Relaxed structures: AgSnSb

One point defect at a time was put into AgSnSb: Sb vacancy; H interstitial. The perfect cell has 24 atoms. Its lattice was held, and the atoms relaxed.

AgSnSb (F-43m), relaxed in PBEsol+SOC (our DFT code):
{"group": "F-43m", "cell": {"a": 6.737}, "sites": [["Ag", "4a", 0, 0, 0], ["Sb", "4c", 0.25, 0.25, 0.25], ["Sn", "4d", 0.25, 0.25, 0.75]]}

AgSnSb (F-43m), relaxed in TM (VASP):
{"group": "F-43m", "cell": {"a": 6.725}, "sites": [["Ag", "4a", 0, 0, 0], ["Sb", "4c", 0.25, 0.25, 0.25], ["Sn", "4d", 0.25, 0.25, 0.75]]}

AgSnSb (F-43m), relaxed in WC (SIESTA):
{"group": "F-43m", "cell": {"a": 6.789}, "sites": [["Ag", "4a", 0, 0, 0], ["Sb", "4c", 0.25, 0.25, 0.25], ["Sn", "4d", 0.25, 0.25, 0.75]]}

A neutral Sb vacancy in AgSnSb (F-43m), 24-atom cell, relaxed in r2SCAN (our DFT code):
{"group": "F-43m", "cell": {"a": 13.618}, "sites": [["Ag", "16e", 0.1239, 0.1239, 0.6239], ["Ag", "16e", 0.1258, 0.1258, 0.1258], ["Sb", "4b", 0, 0, 0.5], ["Sb", "24g", 0.0008, 0.25, 0.75], ["Sn", "4c", 0.25, 0.25, 0.25], ["Sn", "4d", 0.25, 0.25, 0.75], ["Sn", "24f", 0, 0, 0.2422]]}

A neutral Sb vacancy in AgSnSb (F-43m), 24-atom cell, relaxed in PBEsol (VASP):
{"group": "F-43m", "cell": {"a": 13.467}, "sites": [["Ag", "16e", 0.1237, 0.1237, 0.6237], ["Ag", "16e", 0.1262, 0.1262, 0.1262], ["Sb", "4b", 0, 0, 0.5], ["Sb", "24g", 0.001, 0.25, 0.75], ["Sn", "4c", 0.25, 0.25, 0.25], ["Sn", "4d", 0.25, 0.25, 0.75], ["Sn", "24f", 0, 0, 0.2417]]}

A neutral Sb vacancy in AgSnSb (F-43m), 24-atom cell, relaxed in PBEsol+SOC (our DFT code):
{"group": "F-43m", "cell": {"a": 13.473}, "sites": [["Ag", "16e", 0.124, 0.124, 0.624], ["Ag", "16e", 0.1264, 0.1264, 0.1264], ["Sb", "4b", 0, 0, 0.5], ["Sb", "24g", 0.0008, 0.25, 0.75], ["Sn", "4c", 0.25, 0.25, 0.25], ["Sn", "4d", 0.25, 0.25, 0.75], ["Sn", "24f", 0, 0, 0.2419]]}

A neutral Sb vacancy in AgSnSb (F-43m), 24-atom cell, relaxed in WC (SIESTA):
{"group": "F-43m", "cell": {"a": 13.579}, "sites": [["Ag", "16e", 0.1238, 0.1238, 0.6238], ["Ag", "16e", 0.1254, 0.1254, 0.1254], ["Sb", "4b", 0, 0, 0.5], ["Sb", "24g", 0.0008, 0.25, 0.75], ["Sn", "4c", 0.25, 0.25, 0.25], ["Sn", "4d", 0.25, 0.25, 0.75], ["Sn", "24f", 0, 0, 0.2422]]}

A neutral H interstitial in AgSnSb (F-43m), 24-atom cell, relaxed in r2SCAN (our DFT code):
{"group": "R3m", "cell": {"a": 9.629, "c": 23.587}, "sites": [["Ag", "3a", 0, 0, 0.4857], ["Ag", "3a", 0, 0, 0.9951], ["Ag", "9b", 0.0076, 0.5038, 0.4998], ["Ag", "9b", 0.1681, 0.3362, 0.3316], ["H", "3a", 0, 0, 0.2273], ["Sb", "3a", 0, 0, 0.1533], ["Sb", "3a", 0, 0, 0.6277], ["Sb", "9b", 0.0008, 0.5004, 0.6264], ["Sb", "9b", 0.1682, 0.3364, 0.4585], ["Sn", "3a", 0, 0, 0.3634], ["Sn", "3a", 0, 0, 0.8711], ["Sn", "9b", 0.1708, 0.3416, 0.7064], ["Sn", "9b", 0.1776, 0.3552, 0.2054]]}

A neutral H interstitial in AgSnSb (F-43m), 24-atom cell, relaxed in PBEsol (VASP):
{"group": "R3m", "cell": {"a": 9.522, "c": 23.325}, "sites": [["Ag", "3a", 0, 0, 0.4944], ["Ag", "3a", 0, 0, 0.9969], ["Ag", "9b", 0.0095, 0.5048, 0.4989], ["Ag", "9b", 0.1679, 0.3357, 0.3324], ["H", "3a", 0, 0, 0.222], ["Sb", "3a", 0, 0, 0.1434], ["Sb", "3a", 0, 0, 0.6251], ["Sb", "9b", 0.0005, 0.5002, 0.1234], ["Sb", "9b", 0.167, 0.334, 0.9574], ["Sn", "3a", 0, 0, 0.3701], ["Sn", "3a", 0, 0, 0.8745], ["Sn", "9b", 0.1707, 0.3413, 0.7076], ["Sn", "9b", 0.1713, 0.3427, 0.2076]]}

A neutral H interstitial in AgSnSb (F-43m), 24-atom cell, relaxed in PBEsol+SOC (our DFT code):
{"group": "R3m", "cell": {"a": 9.527, "c": 23.337}, "sites": [["Ag", "3a", 0, 0, 0.4941], ["Ag", "3a", 0, 0, 0.9966], ["Ag", "9b", 0.0093, 0.5047, 0.4989], ["Ag", "9b", 0.1676, 0.3351, 0.3322], ["H", "3a", 0, 0, 0.2221], ["Sb", "3a", 0, 0, 0.1446], ["Sb", "3a", 0, 0, 0.6255], ["Sb", "9b", 0.1667, 0.3333, 0.4566], ["Sb", "9b", 0.1668, 0.3337, 0.9574], ["Sn", "3a", 0, 0, 0.3696], ["Sn", "3a", 0, 0, 0.874], ["Sn", "9b", 0.1707, 0.3413, 0.7077], ["Sn", "9b", 0.1721, 0.3441, 0.2076]]}

A neutral H interstitial in AgSnSb (F-43m), 24-atom cell, relaxed in TM (VASP):
{"group": "R3m", "cell": {"a": 9.511, "c": 23.297}, "sites": [["Ag", "3a", 0, 0, 0.4929], ["Ag", "3a", 0, 0, 0.9994], ["Ag", "9b", 0.0095, 0.5047, 0.4998], ["Ag", "9b", 0.168, 0.3361, 0.3312], ["H", "3a", 0, 0, 0.2226], ["Sb", "3a", 0, 0, 0.1441], ["Sb", "3a", 0, 0, 0.624], ["Sb", "9b", 0.0008, 0.5004, 0.6244], ["Sb", "9b", 0.1668, 0.3337, 0.4561], ["Sn", "3a", 0, 0, 0.3695], ["Sn", "3a", 0, 0, 0.8763], ["Sn", "9b", 0.1698, 0.3397, 0.7086], ["Sn", "9b", 0.1723, 0.3447, 0.2063]]}

A neutral H interstitial in AgSnSb (F-43m), 24-atom cell, relaxed in WC (SIESTA):
{"group": "R3m", "cell": {"a": 9.601, "c": 23.519}, "sites": [["Ag", "3a", 0, 0, 0.4936], ["Ag", "3a", 0, 0, 0.9978], ["Ag", "9b", 0.009, 0.5045, 0.4995], ["Ag", "9b", 0.1677, 0.3355, 0.332], ["H", "3a", 0, 0, 0.2209], ["Sb", "3a", 0, 0, 0.1436], ["Sb", "3a", 0, 0, 0.625], ["Sb", "9b", 0.1669, 0.3338, 0.9578], ["Sb", "9b", 0.1672, 0.3344, 0.4566], ["Sn", "3a", 0, 0, 0.369], ["Sn", "3a", 0, 0, 0.8745], ["Sn", "9b", 0.1699, 0.3398, 0.7081], ["Sn", "9b", 0.1722, 0.3445, 0.2072]]}
